Crystal record: CoNiGeSi (Pm)

This crystal was modelled from Ni2GeSi (P21/m; itself made from NiSi by substitution) by making a 2 + 2 superlattice of Ni and Co (100) planes (on the ordered crystal's own axes).

PBE: plane-wave DFT (VASP), gave the structure
MACE-MPA-0: machine-learned potential, relaxed for itself
SCAN: meta-GGA DFT (VASP), at the PBE geometry

Computing times, on virtual CPUs of a shared server
Method | k-points | One run
PBE (VASP) | 9×5×3 | 2.5 min on 8 CPUs
SCAN (VASP) | 9×5×3 | 4.9 min on 16 CPUs
MACE-MPA-0 | n/a | under 1 s on 1 CPU
One run is the wall time to compute the 16-atom cell from scratch, at fixed geometry with those k-points, plus any analysis of its bands, orbitals and charges, which differs between methods.

The density of states is a broadened average over interpolated bands, and can be 20% or more from the value at the Fermi level itself. The properties listed below are for a state with no moment on Co or Ni.

Formation energy (eV/atom): PBE gives −0.386, MACE-MPA-0 gives −0.397
Volume per atom (Å³): PBE gives 12.72, MACE-MPA-0 gives 12.66
Bulk modulus (GPa): MACE-MPA-0 gives 158
Density of states within 0.4 eV of E_F (states/eV per atom): PBE gives 0.46, SCAN gives 0.42

It has no band gap in PBE, and the states at the Fermi level are mainly Co d and Ni d.

At 0 K, MACE-MPA-0 finds no imaginary vibration in a supercell of 32 atoms.

The crystal is monoclinic (Pm). Its primitive cell in POSCAR format:
CoNiGeSi
1.0
3.1898 0 0
0 5.94 0.0057
0 -0.0043 10.7436
Si Co Ni Ge
4 4 4 4
Direct
0.75 0.5697 0.4064
0.75 0.5666 0.9057
0.25 0.4295 0.1013
0.25 0.4333 0.5845
0.25 0.6873 0.255
0.75 0.3139 0.247
0.25 0.7942 0.4993
0.75 0.2074 0.4991
0.25 0.6797 0.7526
0.75 0.3189 0.7428
0.25 0.7948 0.0011
0.75 0.2029 0.0028
0.75 0.9257 0.1612
0.75 0.9242 0.6484
0.25 0.0759 0.347
0.25 0.0759 0.8459